Orthorhombic Ca2MgSbBi from first principles

The starting structure is a calculated one from the Open Quantum Materials Database.

Method
Our DFT code relaxed the cell in HSE06, with our DFT code's soft PAW datasets, plane waves to 420 eV, Gaussian smearing of 0.02 eV. That geometry also served for r2SCAN+SOC (our DFT code). A copy was also relaxed with r2SCAN (our DFT code).

Computing times, on virtual CPUs of a shared AMD EPYC server
Method | k-points | One run
HSE06 (our DFT code) | 6×6×4 | 82 s on 8 CPUs
HSE06 (VASP) | 3×3×2 | not given
r2SCAN (our DFT code) | 6×6×4 | 2.7 min on 1 CPU
r2SCAN+SOC (our DFT code) | 6×6×4 | 1.8 min on 4 CPUs
TASK (VASP) | 6×6×4 | not given
N12-SX (VASP) | 3×3×2 | not given
One run is the wall time to compute the 10-atom cell from scratch, at fixed geometry with those k-points, plus any analysis of its bands, orbitals and charges, which differs between methods. Semilocal runs correct the energies, forces and stresses of HSE06 (VASP) and N12-SX (VASP) for a coarse k-mesh, and a single run's time leaves them out.

Properties
Property | HSE06 | r2SCAN | r2SCAN+SOC
Band gap (eV) | 0.80 | 0.70 | 0.33
Formation energy (eV/atom) | −0.938 | −0.986 | n/a
Volume per atom (Å³) | 30.61 | 30.63 | n/a
Harmonic-mean electron mass (m_e) | n/a | 0.306 | 0.308
Harmonic-mean hole mass (m_e) | n/a | 0.22 | 0.17

In HSE06 the gap is indirect; the valence edge is mainly Sb p and Bi p. TASK in the program VASP disagrees on the band gap, giving 1.32 eV. PBEsol in our DFT code disagrees on the band gap, giving 0.05 eV.

Stability
At 0 K, PBEsol in our DFT code finds no imaginary vibration at the zone centre.

Structure
{"space_group": "Cmc21 (No. 36)", "abc_angstrom": [4.697, 17.653, 7.383], "angles": [90, 90, 90], "sites": [["Mg", "4a", 0, 0.4016, 0.3317], ["Ca", "4a", 0, 0.0226, 0.4982], ["Ca", "4a", 0, 0.1954, 0.1905], ["Sb", "4a", 0, 0.5641, 0.2157], ["Bi", "4a", 0, 0.178, 0.7232]]}